Relaxed structures: GaBNP

In GaBNP, every P atom was replaced by As or Sb. Each began in the structure of GaBNP, and the atoms and the lattice relaxed within its symmetry.

GaBNSb (P-6m2), unstable to distortion according to a learned potential, relaxed in PBE+D3(BJ) (VASP):
{"group": "P-6m2", "cell": {"a": 3.51, "c": 7.381}, "sites": [["B", "1b", 0, 0, 0.5], ["Ga", "1e", "2/3", "1/3", 0], ["N", "1a", 0, 0, 0], ["Sb", "1d", "1/3", "2/3", 0.5]]}

GaBNAs (P-6m2), held on the lattice of GaBNP, relaxed in PBE+D3(BJ) (VASP):
{"group": "P-6m2", "cell": {"a": 3.201, "c": 6.964}, "sites": [["As", "1d", "1/3", "2/3", 0.5], ["B", "1b", 0, 0, 0.5], ["Ga", "1e", "2/3", "1/3", 0], ["N", "1a", 0, 0, 0]]}
